Relaxed structures: K2NaGaP2

One point defect at a time was put into K2NaGaP2: Na vacancy; Ga-on-P antisite; K interstitial. The perfect cell has 24 atoms. Its lattice was held, and the atoms relaxed.

K2NaGaP2 (C2/c), relaxed in PBE (VASP):
{"group": "C2/c", "cell": {"a": 9.253, "b": 14.629, "c": 6.435, "beta": 134.07}, "sites": [["Ga", "4e", 0, 0.5, 0.25], ["K", "8f", 0.247, 0.1745, 0.2469], ["Na", "4e", 0, 0, 0.75], ["P", "8f", 0.1992, 0.4081, 0.1992]]}

A neutral Na vacancy in K2NaGaP2 (C2/c), 24-atom cell, spin-polarized, relaxed in PBE (VASP):
23
Lattice="3.3242 7.3144 3.2177 -3.3242 7.3144 -3.2177 -6.6483 0 6.4353" pbc="T T T"
Na -3.315 7.317 -1.524
K -1.571 2.549 -0.004
P -1.26 5.999 -0.004
P -5.391 8.639 -0.019
K -1.838 9.731 0.189
Ga -6.709 7.314 1.603
Ga 0.061 7.314 1.615
K -4.81 9.731 3.029
K -1.822 4.942 3.073
K -5.077 2.549 3.222
P 1.34 5.93 3.233
P -5.388 5.999 3.221
P -1.257 8.639 3.237
P -7.991 8.679 3.222
K -1.502 12.257 3.362
Na -3.333 7.317 4.741
Ga 0 7.268 4.827
Ga -6.648 7.359 4.827
P -1.34 5.93 6.42
P -5.306 8.679 6.431
K -5.095 12.046 6.382
K -4.877 4.732 6.488
Na -3.324 7.307 8.044

A neutral Ga-on-P antisite in K2NaGaP2 (C2/c), 24-atom cell, relaxed in PBE (VASP):
24
Lattice="3.3242 7.3144 3.2177 -3.3242 7.3144 -3.2177 -6.6483 0 6.4353" pbc="T T T"
Na -3.338 7.368 -1.474
K -1.66 2.589 -0.037
P -1.358 5.97 -0.001
P -5.343 8.781 0.101
K -1.641 9.766 0.052
Ga -6.651 7.302 1.594
Ga 0.048 7.302 1.607
Na -3.333 7.374 1.651
K -5.043 2.561 3.18
K -1.743 4.807 3.208
Ga 1.431 5.85 3.244
P -5.321 5.965 3.21
P -8.068 8.563 3.199
P -1.329 8.694 3.228
K -5.016 9.914 3.24
K -1.615 12.04 3.313
Ga -6.656 7.276 4.825
Na -3.309 7.334 4.789
Ga 0.07 7.414 4.85
K -4.998 4.698 6.343
P -1.294 5.959 6.394
P -5.31 8.662 6.368
K -5.003 12.051 6.437
Na -3.299 7.308 7.903

A neutral K interstitial in K2NaGaP2 (C2/c), 24-atom cell, spin-polarized, relaxed in PBE (VASP):
25
Lattice="3.3242 7.3144 3.2177 -3.3242 7.3144 -3.2177 -6.6483 0 6.4353" pbc="T T T"
Na -3.389 7.319 -1.613
K -1.37 9.842 -0.352
K -1.593 2.499 -0.045
P -1.377 5.983 -0.007
P -5.323 8.764 0.026
K -4.647 4.931 0.289
Ga -6.632 7.319 1.595
Ga -0.016 7.319 1.623
Na -3.324 7.533 1.609
K -3.324 10.895 1.609
K -2.001 4.931 2.929
P 1.293 5.908 3.208
P -5.271 5.983 3.225
P -8.038 8.559 3.207
P -1.326 8.764 3.192
K -5.055 2.499 3.263
K -5.278 9.842 3.569
Ga -6.648 7.226 4.827
Na -3.259 7.319 4.831
Ga 0 7.319 4.827
K -5.022 4.767 6.375
P -1.293 5.908 6.445
P -5.258 8.559 6.446
K -4.95 12.082 6.496
Na -3.324 7.164 8.044
